Magnetic moments of MnSbPO5 (C2/m)

The starting structure is that of PbBiAsO5 (C2/m), with Pb replaced by Mn, As replaced by P, and Bi replaced by Sb.

VASP relaxed the atoms and the lattice in PBE+U, with PBE PAW potentials (O, P, Mn_pv, Sb), a 520 eV cutoff, Gaussian smearing of 0.05 eV, U = 3.9 eV on Mn d and 5×5×4 k-points along the computed cell's own vectors. r2SCAN was run once at that geometry, with no U, from the same starting spins. The spins are collinear and spin–orbit coupling is left out, so no moment has an orbital part. An atom's moment is the part within a sphere round it, so the atoms' moments needn't add up to the cell's. In a test, such moments on V to Ni lay typically 0.2 to 0.4 μB from measured ordered moments. In a test, a search of spin orders like the one below ended with antiparallel spins for three in four known antiferromagnets, and with parallel ones for seven in eight ferromagnets.

Computing times, on virtual CPUs of a shared Intel Xeon server
Method | k-points | Work | Runs | Total CPU time
PBE+U (VASP) | 5×5×4 | 1 cell of 16 atoms, relaxed | 5 | 53 min
r2SCAN (VASP) | 5×5×4 | 1 cell of 16 atoms, fixed geometry | 1 | 26 min
A total includes any relaxation, mostly from another method's geometry, and further runs for band edges, spin states, other properties or references, whose cells and meshes can differ.

A machine-learned potential finds that the relaxed structure, once disturbed, distorts and gains about 74 meV per atom or more. The PBE+U formation energy is against the pure elements, each relaxed by the same method but with no U on Mn. It includes the fitted corrections of Wang et al. (2021) that the Materials Project uses: −0.687 eV for each O and −1.668 eV for each Mn. In a test on known compounds, such values lay typically 0.05 eV per atom from measured enthalpies, and over 0.18 in one case of ten. It doesn't show whether the crystal is stable against other compounds.

Property | Method and value
Net spin moment of the 16-atom cell | PBE+U gives 0.00 μB, r2SCAN gives 0.00 μB
Formation energy | PBE+U gives −2.265 eV/atom
Volume | PBE+U gives 12.63 Å³ per atom

In PBE+U the state given has antiparallel spins that cancel, and a gap at the computed k-points. Its spins started with sizes of 5 μB on Mn. The crystal was first relaxed from a start with parallel spins, and one other pattern of signs was then tried at that geometry. That lay 3 meV per atom of Mn below the first state, so it was relaxed in its turn and is the one given. The first had parallel spins, with a net moment of 10.00 μB for this cell. So small a difference leaves the true order open. The relaxation kept the symmetry of the atoms and their starting spins. Any distortions of under 0.02 Å were then averaged out.

The crystal is monoclinic (C2/m). Its 16-atom cell in POSCAR format:
MnSbPO5
1.0
6.0633 -2.7109 0.0888
6.0633 2.7109 0.0888
-2.3436 0 6.1112
O P Mn Sb
10 2 2 2
Direct
0.8155 0.8155 0.6348
0.0891 0.5501 0.2152
0.1845 0.1845 0.3652
0.397 0.397 0.5888
0.4499 0.9109 0.7848
0.5501 0.0891 0.2152
0.2417 0.7583 0
0.7583 0.2417 0
0.603 0.603 0.4112
0.9109 0.4499 0.7848
0.3105 0.3105 0.3523
0.6895 0.6895 0.6477
0.6651 0.6651 0.1155
0.3349 0.3349 0.8845
0.9948 0.9948 0.7493
0.0052 0.0052 0.2507

Spin moments in μB, in the same order of atoms:
PBE+U: 0.00 0.00 0.00 −0.01 0.00 0.00 0.00 0.00 0.01 0.00 0.00 0.00 4.67 −4.67 0.00 0.00
r2SCAN: 0.00 0.00 0.00 −0.02 0.00 0.00 0.00 0.00 0.02 0.00 0.00 0.00 4.61 −4.61 0.00 0.00